Computed properties of SnGe3Pb3C3 (R3m)

This crystal was derived from SnGe3Si6 (R3m; itself made from Si by substitution) by replacing Si by C, then replacing 50% of the C by Pb in an ordered pattern.

Structure relaxed by r2SCAN+rVV10 in our DFT code. Relaxed separately: rVV10 (our DFT code).

Computing times, on virtual CPUs of a shared AMD EPYC server
Method | k-points | One run
r2SCAN+rVV10 (our DFT code) | 11×11×11 | 3.2 min on 2 CPUs
r2SCAN+rVV10 (VASP) | 11×11×11 | not given
rVV10 (our DFT code) | 11×11×11 | 2.4 min on 2 CPUs
r2SCAN+rVV10 (our DFT code, second run) | 11×11×11 | 2.5 min on 2 CPUs
HSE06 (our DFT code) | 10×10×10 | 2.5 min on 16 CPUs
One run is the wall time to compute the 10-atom cell from scratch, at fixed geometry with those k-points, plus any analysis of its bands, orbitals and charges, which differs between methods.

An atom moved by 1.8 Å as the cell relaxed, so its bonds may not be those that it was built with. The cell's proportions changed by 39% as it relaxed. A machine-learned potential finds that this structure, once disturbed, distorts and gains at least 453 meV per atom. The formation energy's elemental references include diamond-cubic C. The density of states is a broadened average over interpolated bands, and can be 20% or more from the value at the Fermi level itself.

Property | r2SCAN+rVV10 | rVV10
Formation energy (eV/atom) | 1.092 | 1.025
Volume per atom (Å³) | 19.74 | 21.10
Density of states within 0.4 eV of E_F (states/eV per atom) | 0.37 | 0.42

It has no band gap in r2SCAN+rVV10, and the states at the Fermi level are mainly C p, Ge p and Pb p. It has none in HSE06 either.

In r2SCAN+rVV10 it is unstable against its elements.

The crystal is trigonal (R3m). Its primitive cell in POSCAR format:
SnGe3Pb3C3
1.0
1.5599 2.7019 0
-1.5599 2.7019 0
0 -1.8013 23.4201
Pb C Ge Sn
3 3 3 1
Direct
0.9251 0.9251 0.7754
0.1407 0.1407 0.4221
0.7547 0.7547 0.2641
0.551 0.551 0.653
0.8908 0.8908 0.6725
0.1084 0.1084 0.3252
0.5222 0.5222 0.5665
0.345 0.345 0.0351
0.7068 0.7068 0.1203
0.3052 0.3052 0.9157